Relaxed structures: GeSiC2

In GeSiC2, every Ge atom was replaced by Sn, Hf or Ta. Each began in the structure of GeSiC2, and the atoms and the lattice relaxed within its symmetry.

SnSiC2 (Pmm2), unstable to distortion according to a learned potential, relaxed in PBEsol (GPAW):
{"group": "Pmm2", "cell": {"a": 2.613, "b": 3.058, "c": 7.364}, "sites": [["C", "1a", 0, 0, 0.092], ["C", "1c", 0.5, 0, 0.1907], ["Si", "1d", 0.5, 0.5, 0.3672], ["Sn", "1b", 0, 0.5, 0.8501]]}

SnSiC2 (Pmm2), held on the lattice of GeSiC2, relaxed in PBEsol (GPAW) (doubtful):
{"group": "Pmm2", "cell": {"a": 2.561, "b": 3.443, "c": 5.264}, "sites": [["C", "1a", 0, 0, 0.074], ["C", "1c", 0.5, 0, 0.2237], ["Si", "1d", 0.5, 0.5, 0.382], ["Sn", "1b", 0, 0.5, 0.8204]]}
